Relaxed structures: SrAuAl

In SrAuAl, a fraction x of the Sr atoms was replaced by Y. Every composition used one cell of 12 atoms with 4 of these sites, and the atoms and the lattice relaxed.

Sr3YAu4Al4 (Pm), relaxed in PBEsol (VASP):
{"group": "Pm", "cell": {"a": 7.494, "b": 4.598, "c": 7.75, "beta": 90.62}, "sites": [["Al", "1a", 0.1652, 0, 0.4295], ["Al", "1a", 0.6579, 0, 0.0675], ["Al", "1b", 0.3454, 0.5, 0.9207], ["Al", "1b", 0.838, 0.5, 0.5768], ["Au", "1a", 0.3021, 0, 0.1018], ["Au", "1a", 0.7915, 0, 0.4047], ["Au", "1b", 0.2083, 0.5, 0.6056], ["Au", "1b", 0.6916, 0.5, 0.884], ["Sr", "1a", 0.013, 0, 0.8151], ["Sr", "1b", 0.4888, 0.5, 0.3191], ["Sr", "1b", 0.9849, 0.5, 0.185], ["Y", "1a", 0.5133, 0, 0.6902]]}

SrYAu2Al2 (Pmn21), relaxed in PBEsol (VASP):
{"group": "Pmn2_1", "cell": {"a": 4.523, "b": 7.399, "c": 7.726}, "sites": [["Al", "2a", 0, 0.4233, 0.0748], ["Al", "2a", 0, 0.9148, 0.4207], ["Au", "2a", 0, 0.0415, 0.0962], ["Au", "2a", 0, 0.5492, 0.3997], ["Sr", "2a", 0, 0.7594, 0.8112], ["Y", "2a", 0, 0.2608, 0.6973]]}

SrY3Au4Al4 (Pm), relaxed in PBEsol (VASP):
{"group": "Pm", "cell": {"a": 7.258, "b": 4.472, "c": 7.733, "beta": 90.08}, "sites": [["Al", "1a", 0.1844, 0, 0.4256], ["Al", "1a", 0.668, 0, 0.0753], ["Al", "1b", 0.3303, 0.5, 0.9207], ["Al", "1b", 0.8288, 0.5, 0.5815], ["Au", "1a", 0.2985, 0, 0.0929], ["Au", "1a", 0.7773, 0, 0.4119], ["Au", "1b", 0.2119, 0.5, 0.5996], ["Au", "1b", 0.7013, 0.5, 0.8983], ["Sr", "1b", 0.9907, 0.5, 0.1929], ["Y", "1a", 0.0089, 0, 0.7992], ["Y", "1a", 0.508, 0, 0.6964], ["Y", "1b", 0.4919, 0.5, 0.3058]]}

YAuAl (Pnma), relaxed in r2SCAN (VASP):
{"group": "Pnma", "cell": {"a": 7.183, "b": 4.466, "c": 7.747}, "sites": [["Al", "4c", 0.1778, 0.25, 0.4206], ["Au", "4c", 0.2118, 0.75, 0.5919], ["Y", "4c", 0.0071, 0.25, 0.7989]]}

YAuAl (Pnma), relaxed in PBEsol (VASP):
{"group": "Pnma", "cell": {"a": 7.121, "b": 4.437, "c": 7.687}, "sites": [["Al", "4c", 0.1754, 0.25, 0.421], ["Au", "4c", 0.2116, 0.75, 0.5937], ["Y", "4c", 0.0079, 0.25, 0.8021]]}
